Cubic CaPdCu4 from first principles

CaPdCu4 was built from CaPdAg4 (F-43m) by replacing Ag by Cu.

Structure relaxed by r2SCAN in our DFT code. Relaxed separately: the hybrid HSE06 (our DFT code), PBEsol (our DFT code) and the machine-learned potential PET-OMAD-S.

Computing times, on virtual CPUs of a shared AMD EPYC server
Method | k-points | One run
r2SCAN (our DFT code) | 9×9×9 | 37 s on 1 CPU
PBEsol (our DFT code) | 9×9×9 | 22 s on 1 CPU
rSCAN (GPAW) | 9×9×9 | not given
OFR2 (VASP) | 9×9×9 | not given
HSE06 (our DFT code) | 7×7×7 | 41 s on 4 CPUs
HISS (our DFT code) | 7×7×7 | 45 s on 4 CPUs
PET-OMAD-S | n/a | under 1 s on 1 CPU
One run is the wall time to compute the 6-atom cell from scratch, at fixed geometry with those k-points, plus any analysis of its bands, orbitals and charges, which differs between methods.

HSE06 tends to make a metal's bands too wide and its moments too large, so a GGA is often nearer to measurement. The density of states is a broadened average over interpolated bands, and can be 20% or more from the value at the Fermi level itself.

The crystal is cubic (F-43m). Its primitive cell in POSCAR format:
CaPdCu4
1.0
4.963 0 0
2.4815 4.298 0
2.4815 1.4327 4.0522
Ca Pd Cu
1 1 4
Direct
0 0 0
0.75 0.75 0.75
0.3758 0.8726 0.3758
0.3758 0.3758 0.8726
0.3758 0.3758 0.3758
0.8726 0.3758 0.3758

At 0 K, r2SCAN finds no imaginary vibration at the zone centre.

Formation energy (eV/atom): r2SCAN gives −0.206, HSE06 gives −0.241, PBEsol gives −0.197, PET-OMAD-S gives −0.204
Volume per atom (Å³): r2SCAN gives 14.41, HSE06 gives 15.01, PBEsol gives 14.12, PET-OMAD-S gives 14.09
Bulk modulus (GPa): HSE06 gives 94, PBEsol gives 118, PET-OMAD-S gives 110
Density of states at E_F (states/eV per atom): r2SCAN gives 0.25, HSE06 gives 0.23, PBEsol gives 0.26
Shear modulus (GPa): HSE06 gives 39, PBEsol gives 50, PET-OMAD-S gives 45
Debye temperature from elasticity (K): HSE06 gives 309, PBEsol gives 346, PET-OMAD-S gives 329
Highest phonon at Γ (cm⁻¹): r2SCAN gives 287, HSE06 gives 269, PBEsol gives 300, PET-OMAD-S gives 294

It has no band gap in r2SCAN. It has none in HSE06 or HISS either.